Relaxed structures: SbSI

In SbSI, one I atom in 8 was replaced by Se, Br or Te. All runs used one cell of 24 atoms, in which the atoms and the lattice relaxed.

Br substituting for I in SbSI (Pnma), 1 in 8, relaxed in PBE+D3(BJ) (VASP):
24
Lattice="0 -8.0805 0 8.416 0 0.0156 0.0188 4.0403 10.0617" pbc="T T T"
S 7.088 -5.05 0.454
S 7.088 -1.01 0.494
Sb 1.052 -5.05 1.233
Sb 1.065 -1.01 1.233
I 4.128 -7.074 1.722
I 4.128 -3.027 1.722
I 8.334 -3.052 3.334
I 8.334 1.032 3.334
Sb 5.26 -5.05 3.795
Sb 5.285 -1.01 3.801
S 2.868 -5.05 4.555
S 2.892 -1.01 4.553
S 5.545 -3.034 5.544
S 5.545 1.014 5.544
Sb 3.154 -3.029 6.297
Sb 3.154 1.009 6.297
I 0.116 -1.01 6.705
Br 0.057 -5.05 6.892
I 4.306 -1.01 8.367
I 4.313 3.03 8.369
Sb 7.394 -3.052 8.789
Sb 7.394 1.032 8.789
S 1.359 -3.043 9.553
S 1.359 1.023 9.553
